Relaxed structures: Mg2CdZnTe4

In Mg2CdZnTe4, every Te atom was replaced by S or Se. Each began in the structure of Mg2CdZnTe4, and the atoms and the lattice relaxed within its symmetry.

Mg2CdZnTe4 (Cm), relaxed in vdW-DF-cx (SIESTA):
{"group": "Cm", "cell": {"a": 15.079, "b": 4.547, "c": 7.9, "beta": 99.89}, "sites": [["Cd", "2a", 0.0003, 0.5, 0.5016], ["Mg", "2a", 0.2474, 0.5, 0.2449], ["Mg", "2a", 0.2517, 0, 0.7544], ["Te", "2a", 0.1805, 0, 0.0592], ["Te", "2a", 0.1914, 0.5, 0.5638], ["Te", "2a", 0.4371, 0.5, 0.2995], ["Te", "2a", 0.4416, 0, 0.8267], ["Zn", "2a", 0, 0, 0.9998]]}

Mg2CdZnS4 (Cm), relaxed in vdW-DF-cx (SIESTA):
{"group": "Cm", "cell": {"a": 13.293, "b": 4.015, "c": 6.998, "beta": 99.89}, "sites": [["Cd", "2a", 0.0011, 0.5, 0.5016], ["Mg", "2a", 0.2457, 0.5, 0.2438], ["Mg", "2a", 0.2518, 0, 0.7561], ["S", "2a", 0.1805, 0, 0.059], ["S", "2a", 0.1954, 0.5, 0.5654], ["S", "2a", 0.4345, 0.5, 0.2943], ["S", "2a", 0.4411, 0, 0.8297], ["Zn", "2a", 0, 0, 0.0001]]}

Mg2CdZnSe4 (Cm), relaxed in r2SCAN (VASP):
{"group": "Cm", "cell": {"a": 13.845, "b": 4.177, "c": 7.276, "beta": 99.89}, "sites": [["Cd", "2a", 0.0012, 0.5, 0.5022], ["Mg", "2a", 0.2459, 0.5, 0.2432], ["Mg", "2a", 0.252, 0, 0.756], ["Se", "2a", 0.1803, 0, 0.0588], ["Se", "2a", 0.1958, 0.5, 0.5651], ["Se", "2a", 0.4343, 0.5, 0.294], ["Se", "2a", 0.4408, 0, 0.8303], ["Zn", "2a", 0.4999, 0.5, 0.0004]]}

Mg2CdZnSe4 (Cm), relaxed in PBEsol (GPAW):
{"group": "Cm", "cell": {"a": 13.793, "b": 4.159, "c": 7.239, "beta": 99.91}, "sites": [["Cd", "2a", 0.0007, 0.5, 0.502], ["Mg", "2a", 0.2463, 0.5, 0.2437], ["Mg", "2a", 0.2521, 0, 0.7559], ["Se", "2a", 0.1797, 0, 0.0587], ["Se", "2a", 0.194, 0.5, 0.5648], ["Se", "2a", 0.4356, 0.5, 0.2952], ["Se", "2a", 0.4417, 0, 0.8298], ["Zn", "2a", 0.5, 0.5, 0]]}

Mg2CdZnSe4 (Cm), relaxed in vdW-DF-cx (SIESTA):
{"group": "Cm", "cell": {"a": 13.977, "b": 4.221, "c": 7.34, "beta": 99.92}, "sites": [["Cd", "2a", 0.0012, 0.5, 0.5016], ["Mg", "2a", 0.246, 0.5, 0.2439], ["Mg", "2a", 0.2516, 0, 0.7554], ["Se", "2a", 0.1809, 0, 0.0592], ["Se", "2a", 0.1945, 0.5, 0.565], ["Se", "2a", 0.435, 0.5, 0.2965], ["Se", "2a", 0.4409, 0, 0.8284], ["Zn", "2a", 0.5, 0.5, 0]]}
